MnBiFe2O6 (R3)

MnBiFe2O6 was modelled from TiBiFe2O6 (R3; itself made from BiFeO3 by substitution) by replacing Ti by Mn.

How was it computed?
The geometry is from PBEsol (VASP, 520 eV cutoff) under symmetry constraints. Single-point runs followed with local-orbital PBE+U (GPAW; U = 4.0 eV on Fe 3d, U = 3.9 eV on Mn 3d).

Computing times, on virtual CPUs of a shared server
Method | k-points | One run
PBEsol (VASP) | 8×8×8 | not given
PBE+U (GPAW, local orbitals) | 8×8×8 | 31 min on 8 CPUs
One run is the wall time to compute the 10-atom cell from scratch, at fixed geometry with those k-points, plus any analysis of its bands, orbitals and charges, which differs between methods.

A machine-learned potential finds that this structure, once disturbed, distorts and gains at least 18 meV per atom. The density of states is a broadened average over interpolated bands, and can be 20% or more from the value at the Fermi level itself. PBEsol often misses the gap of magnetic compounds like this one. The formation energy's elemental references include antiferromagnetic fcc Mn. Bulk MnBiFe2O6 was computed with parallel spins. At its relaxed geometry under PBEsol, the lower of two antiparallel starts ends about 210 meV per magnetic atom lower, so the moment, gap and stability given are not the ground state's.

Where are the atoms?
The crystal is trigonal (R3). Its primitive cell in extended XYZ format, in Å:
10
Lattice="2.6239 1.5149 4.7307 -2.6239 1.5149 4.7307 0 -3.0298 4.7307" pbc="T T T"
O -1.702 0.013 6.45
O 0.862 1.468 6.45
O 0.84 -1.481 6.45
O -0.918 1.139 8.631
O 1.445 0.226 8.631
O -0.527 -1.365 8.631
Mn 0 0 7.404
Fe 0 0 3.011
Fe 0 0 10.384
Bi 0 0 0.006

What is known of its stability?
At 0 K, the machine-learned potential PET-OMat-S finds it unstable, with imaginary vibration at the zone centre (down to 470i cm⁻¹).

What does the calculation predict?
Property | PBEsol | PBE+U
Formation energy (eV/atom) | −1.276 | n/a
Spin moment per atom (μB) | 1.20 | 1.22
Volume per atom (Å³) | 11.28 | n/a
Density of states at E_F (states/eV per atom) | 0.56 | 0.25

It has no band gap in PBEsol, and the states at the Fermi level are mainly Fe d.